Relaxed structures: ZrCl3

One point defect at a time was put into ZrCl3: Cl vacancy; Zr vacancy; Cl interstitial. The perfect cell has 24 atoms. Its lattice was held, and the atoms relaxed.

ZrCl3 (P63/mcm), relaxed in rev-vdW-DF2 (VASP):
{"group": "P6_3/mcm", "cell": {"a": 6.324, "c": 6.024}, "sites": [["Cl", "6g", 0, 0.3249, 0.25], ["Zr", "2b", 0, 0, 0]]}

A neutral Cl vacancy in ZrCl3 (P63/mcm), 24-atom cell, relaxed in r2SCAN+D3(BJ) (VASP):
23
Lattice="6.345 0 6.0059 -3.1725 5.4949 6.0059 -3.1725 -5.4949 6.0059" pbc="T T T"
Zr 0.004 0 2.952
Cl -2.154 -3.689 4.501
Cl 1.011 -1.765 4.501
Cl -2.041 0 4.487
Cl 1.011 1.765 4.501
Cl -2.154 3.689 4.501
Zr -0.009 0 6.037
Cl -1.05 -1.782 7.507
Cl 2.051 0 7.507
Cl -1.05 1.782 7.507
Zr -0.009 0 8.98
Cl 0.987 -1.783 10.515
Cl -2.042 0 10.53
Cl 0.987 1.783 10.515
Zr -6.229 0 12.052
Zr 0.011 0 12.061
Cl 2.093 -3.761 13.433
Cl 2.093 3.761 13.433
Cl 2.126 0 13.484
Cl -1.074 -1.738 13.587
Cl -4.216 0 13.558
Cl -1.074 1.738 13.587
Zr 0.103 0 14.974

A neutral Cl vacancy in ZrCl3 (P63/mcm), 24-atom cell, relaxed in rev-vdW-DF2 (VASP):
23
Lattice="6.3243 0 6.0236 -3.1622 5.477 6.0236 -3.1622 -5.477 6.0236" pbc="T T T"
Zr 0.006 0 2.988
Cl -2.129 -3.665 4.515
Cl 1.032 -1.772 4.507
Cl -2.052 0 4.496
Cl 1.032 1.772 4.507
Cl -2.129 3.665 4.515
Zr -0.005 0 6.005
Cl -1.039 -1.764 7.529
Cl 2.038 0 7.529
Cl -1.039 1.764 7.529
Zr -0.003 0 9.058
Cl 1.006 -1.792 10.554
Cl -2.053 0 10.564
Cl 1.006 1.792 10.554
Zr -6.246 0 12.042
Zr 0.011 0 12.069
Cl 2.085 -3.744 13.481
Cl 2.107 0 13.543
Cl 2.085 3.744 13.481
Cl -1.077 -1.735 13.621
Cl -4.216 0 13.576
Cl -1.077 1.735 13.621
Zr 0.068 0 15.062

A neutral Zr vacancy in ZrCl3 (P63/mcm), 24-atom cell, relaxed in r2SCAN+D3(BJ) (VASP):
{"group": "R-3m", "cell": {"a": 10.99, "c": 18.018}, "sites": [["Cl", "18h", 0.1015, 0.2029, 0.2531], ["Cl", "18h", 0.1071, 0.2141, 0.9159], ["Cl", "18h", 0.1098, 0.2197, 0.5848], ["Zr", "3a", 0, 0, 0], ["Zr", "6c", 0, 0, 0.1655], ["Zr", "6c", 0, 0, 0.357]]}

A neutral Zr vacancy in ZrCl3 (P63/mcm), 24-atom cell, relaxed in rev-vdW-DF2 (VASP):
{"group": "R-3m", "cell": {"a": 10.954, "c": 18.071}, "sites": [["Cl", "18h", 0.1022, 0.2044, 0.2529], ["Cl", "18h", 0.1074, 0.2149, 0.916], ["Cl", "18h", 0.1103, 0.2206, 0.585], ["Zr", "3a", 0, 0, 0], ["Zr", "6c", 0, 0, 0.1658], ["Zr", "6c", 0, 0, 0.3563]]}

A neutral Cl interstitial in ZrCl3 (P63/mcm), 24-atom cell, relaxed in r2SCAN+D3(BJ) (VASP):
25
Lattice="6.345 0 6.0059 -3.1725 5.4949 6.0059 -3.1725 -5.4949 6.0059" pbc="T T T"
Zr 0.052 0.101 3.002
Cl -2.021 0.32 4.337
Cl 0.93 -1.75 4.485
Cl -2.112 3.823 4.506
Cl -2.147 -3.65 4.559
Cl 4.307 -0.032 4.551
Cl 0.851 1.879 4.635
Zr -3.149 -5.436 6.02
Zr -0.078 0.014 5.996
Cl -1.725 -1.328 7.159
Cl 1.996 -0.136 7.421
Cl -0.866 1.723 7.668
Cl 0.024 -2.779 9.023
Zr 0.024 -0.395 9.023
Cl 0.914 1.723 10.378
Cl -1.949 -0.136 10.625
Cl 1.773 -1.328 10.886
Zr 0.126 0.014 12.05
Cl -0.803 1.879 13.411
Cl 2.194 -3.65 13.486
Cl -4.259 -0.032 13.494
Cl 2.16 3.823 13.54
Cl -0.882 -1.75 13.561
Cl 2.069 0.32 13.709
Zr -0.005 0.101 15.043

A neutral Cl interstitial in ZrCl3 (P63/mcm), 24-atom cell, relaxed in rev-vdW-DF2 (VASP):
25
Lattice="6.3243 0 6.0236 -3.1622 5.477 6.0236 -3.1622 -5.477 6.0236" pbc="T T T"
Zr 0.06 0.101 3.014
Cl -2.018 0.316 4.352
Cl 0.937 -1.749 4.504
Cl -2.104 3.801 4.511
Cl -2.136 -3.637 4.573
Cl 4.282 -0.039 4.57
Cl 0.84 1.891 4.65
Zr -3.138 -5.426 6.038
Zr -0.075 0.018 6.018
Cl -1.72 -1.331 7.185
Cl 2.003 -0.12 7.448
Cl -0.872 1.725 7.696
Cl 0.024 -2.788 9.05
Zr 0.024 -0.397 9.05
Cl 0.92 1.725 10.403
Cl -1.955 -0.12 10.651
Cl 1.768 -1.331 10.914
Zr 0.122 0.018 12.081
Cl -0.792 1.891 13.449
Cl 2.183 -3.637 13.526
Cl -4.235 -0.039 13.529
Cl -0.889 -1.749 13.595
Cl 2.151 3.801 13.588
Cl 2.066 0.316 13.747
Zr -0.012 0.101 15.085
